Relaxed structures: Al2GaAs3

Films of Al2GaAs3 with (100) faces were cut to different thicknesses. Each has the bulk's composition, and bare surfaces. Indices refer to the conventional cell of the ordered crystal (I-4m2). On the cubic axes of the simpler crystal in which Ga and Al aren't told apart, (100) is of the type {110}. The in-plane lattice was held at the bulk's, and all atoms relaxed.

The (100) surface of Al2GaAs3 (I-4m2), 4.0 Å film, relaxed in PBEsol (GPAW):
12
Lattice="4.0264 0 0 0 17.0172 0 0 0 15.0073" pbc="T T F"
As 0 4.115 5.916
As 0 15.168 6.312
As 0 9.797 6.584
Al 2.013 3.148 6.898
Al 2.013 14.345 7.423
Ga 0 0.224 7.538
Ga 2.013 8.732 7.469
Al 0 5.836 7.584
Al 0 11.657 8.11
As 2.013 1.289 8.423
As 2.013 6.659 8.695
As 2.013 12.624 9.091

The (100) surface of Al2GaAs3 (I-4m2), 4.0 Å film, relaxed in PBE (VASP):
12
Lattice="4.0621 0 0 0 17.1751 0 0 0 15.0073" pbc="T T F"
As 0 4.097 6.029
As 0 15.396 6.329
As 0 9.88 6.418
Al 2.031 3.136 7.022
Ga 2.031 8.823 7.332
Al 2.031 14.488 7.378
Al 0 5.9 7.63
Ga 0 0.235 7.675
Al 0 11.723 7.986
As 2.031 1.292 8.59
As 2.031 6.808 8.679
As 2.031 12.685 8.978

The (100) surface of Al2GaAs3 (I-4m2), 6.0 Å film, relaxed in PBE (VASP):
18
Lattice="4.0621 0 0 0 17.1751 0 0 0 17.0145" pbc="T T F"
As 0 15.757 6.23
As 0 4.304 6.253
As 0 10.057 6.256
Al 2.031 3.087 6.885
Ga 2.031 8.813 6.879
Al 2.031 14.534 6.862
As 2.031 1.216 8.507
Al 0 5.445 8.507
As 2.031 6.925 8.507
Al 0 11.201 8.507
As 2.031 12.682 8.507
Ga 0 16.887 8.507
Al 2.031 3.087 10.13
Ga 2.031 8.813 10.135
Al 2.031 14.534 10.152
As 0 4.304 10.761
As 0 10.057 10.759
As 0 15.757 10.784

The (100) surface of Al2GaAs3 (I-4m2), 8.0 Å film, relaxed in PBE (VASP):
24
Lattice="4.0621 0 0 0 17.1751 0 0 0 19.0218" pbc="T T F"
As 0 4.3 6.21
As 0 10.055 6.219
As 0 15.764 6.22
Al 2.031 3.155 6.974
Ga 2.031 8.873 6.959
Al 2.031 14.604 6.973
Al 0 5.553 8.353
Al 0 11.297 8.374
Ga 0 17.012 8.385
As 2.031 6.992 8.536
As 2.031 1.294 8.56
As 2.031 12.74 8.56
As 0 4.153 10.462
As 0 9.881 10.461
As 0 15.579 10.486
Al 2.031 2.709 10.648
Ga 2.031 8.424 10.636
Al 2.031 14.141 10.669
Al 0 6.017 12.048
Al 0 11.743 12.048
Ga 0 0.285 12.063
As 2.031 1.468 12.803
As 2.031 7.176 12.802
As 2.031 12.887 12.812

The (100) surface of Al2GaAs3 (I-4m2), 10.0 Å film, relaxed in PBE (VASP):
30
Lattice="4.0621 0 0 0 17.1751 0 0 0 21.029" pbc="T T F"
As 0 4.357 6.231
As 0 10.09 6.237
As 0 15.806 6.215
Al 2.031 3.193 6.941
Ga 2.031 8.897 6.938
Al 2.031 14.633 6.925
Al 0 5.571 8.405
Al 0 11.311 8.41
Ga 0 17.024 8.407
As 2.031 1.302 8.486
As 2.031 7.004 8.495
As 2.031 12.749 8.484
Al 2.031 2.747 10.515
As 0 4.205 10.515
Ga 2.031 8.481 10.515
As 0 9.951 10.515
Al 2.031 14.194 10.515
As 0 15.644 10.515
As 2.031 1.302 12.543
As 2.031 7.004 12.534
As 2.031 12.749 12.545
Al 0 5.571 12.624
Al 0 11.311 12.619
Ga 0 17.024 12.622
Al 2.031 3.193 14.088
Ga 2.031 8.897 14.091
Al 2.031 14.633 14.104
As 0 4.357 14.798
As 0 10.09 14.792
As 0 15.806 14.814
